Computed properties of Lu2GaScO6 (P-6m2)

This crystal was derived from Lu2GaAlO6 (P-6m2; itself made from InGaO3 by substitution) by replacing Al by Sc.

VASP relaxed the cell in LDA, with PBE PAW potentials (O, Sc_sv, Ga_d, Lu), a 520 eV cutoff, Gaussian smearing of 0.02 eV. A copy was also relaxed with the machine-learned potential MACE-MPA-0+D3(BJ).

Computing times, on virtual CPUs of a shared server
Method | k-points | One run
LDA (VASP) | 9×9×2 | 2.1 min on 1 CPU
MACE-MPA-0+D3(BJ) | n/a | under 1 s on 1 CPU
One run is the wall time to compute the 10-atom cell from scratch, at fixed geometry with those k-points, plus any analysis of its bands, orbitals and charges, which differs between methods.

A machine-learned potential finds that this structure, once disturbed, distorts and gains at least 10 meV per atom.

The crystal is hexagonal, P-6m2 (No. 187), with a = 3.447 Å, c = 11.788 Å. Its sites are O 2h (1/3, 2/3, 0.1739), 2i (2/3, 1/3, 0.3410), 1a (0, 0, 0), 1b (0, 0, 1/2); Sc 1c (1/3, 2/3, 0); Ga 1f (2/3, 1/3, 1/2); Lu 2g (0, 0, 0.2589). Lu has 6 O at 2.21 to 2.23 Å; Sc has 5 O at 1.99 to 2.05 Å; Ga has 5 O at 1.87 to 1.99 Å.

Band gap (eV): LDA gives 2.81
Formation energy (eV/atom): LDA gives −3.493, MACE-MPA-0+D3(BJ) gives −3.420
Volume per atom (Å³): LDA gives 12.13, MACE-MPA-0+D3(BJ) gives 12.44
Bulk modulus (GPa): MACE-MPA-0+D3(BJ) gives 166
Harmonic-mean electron mass (m_e): LDA gives 0.833
Harmonic-mean hole mass (m_e): LDA gives 1.40

In LDA the gap is direct; the valence edge is mainly O p; the conduction edge is mainly Sc d.

At 0 K, MACE-MPA-0+D3(BJ) finds it unstable, with imaginary vibration in a supercell of 40 atoms (down to 78i cm⁻¹).